Relaxed structures: CoAu7

In CoAu7, every Co atom was replaced by Fe, Ni or Ru. Each began in the structure of CoAu7, and the atoms and the lattice relaxed within its symmetry.

CoAu7 (I4/mmm), spin-polarized, relaxed in PBEsol:
{"group": "I4/mmm", "cell": {"a": 5.726, "c": 8.001}, "sites": [["Au", "2b", 0, 0, 0.5], ["Au", "4c", 0, 0.5, 0], ["Au", "8f", 0.25, 0.25, 0.25], ["Co", "2a", 0, 0, 0]]}

CoAu7 (I4/mmm), spin-polarized, relaxed in HSE06:
{"group": "I4/mmm", "cell": {"a": 5.852, "c": 7.994}, "sites": [["Au", "2b", 0, 0, 0.5], ["Au", "4c", 0, 0.5, 0], ["Au", "8f", 0.25, 0.25, 0.25], ["Co", "2a", 0, 0, 0]]}

CoAu7 (I4/mmm), spin-polarized, relaxed in HSE12s:
{"group": "I4/mmm", "cell": {"a": 5.86, "c": 7.998}, "sites": [["Au", "2b", 0, 0, 0.5], ["Au", "4c", 0, 0.5, 0], ["Au", "8f", 0.25, 0.25, 0.25], ["Co", "2a", 0, 0, 0]]}

FeAu7 (I4/mmm), spin-polarized, relaxed in HSE06:
{"group": "I4/mmm", "cell": {"a": 5.803, "c": 8.232}, "sites": [["Au", "2b", 0, 0, 0.5], ["Au", "4c", 0, 0.5, 0], ["Au", "8f", 0.25, 0.25, 0.25], ["Fe", "2a", 0, 0, 0]]}

FeAu7 (I4/mmm), spin-polarized, relaxed in HSE12s:
{"group": "I4/mmm", "cell": {"a": 5.816, "c": 8.246}, "sites": [["Au", "2b", 0, 0, 0.5], ["Au", "4c", 0, 0.5, 0], ["Au", "8f", 0.25, 0.25, 0.25], ["Fe", "2a", 0, 0, 0]]}

NiAu7 (I4/mmm), relaxed in HSE06:
{"group": "I4/mmm", "cell": {"a": 5.683, "c": 8.304}, "sites": [["Au", "2b", 0, 0, 0.5], ["Au", "4c", 0, 0.5, 0], ["Au", "8f", 0.25, 0.25, 0.25], ["Ni", "2a", 0, 0, 0]]}

NiAu7 (I4/mmm), relaxed in HSE12s:
{"group": "I4/mmm", "cell": {"a": 5.685, "c": 8.307}, "sites": [["Au", "2b", 0, 0, 0.5], ["Au", "4c", 0, 0.5, 0], ["Au", "8f", 0.25, 0.25, 0.25], ["Ni", "2a", 0, 0, 0]]}

RuAu7 (I4/mmm), spin-polarized, relaxed in HSE06:
{"group": "I4/mmm", "cell": {"a": 5.78, "c": 8.317}, "sites": [["Au", "2b", 0, 0, 0.5], ["Au", "4c", 0, 0.5, 0], ["Au", "8f", 0.25, 0.25, 0.25], ["Ru", "2a", 0, 0, 0]]}
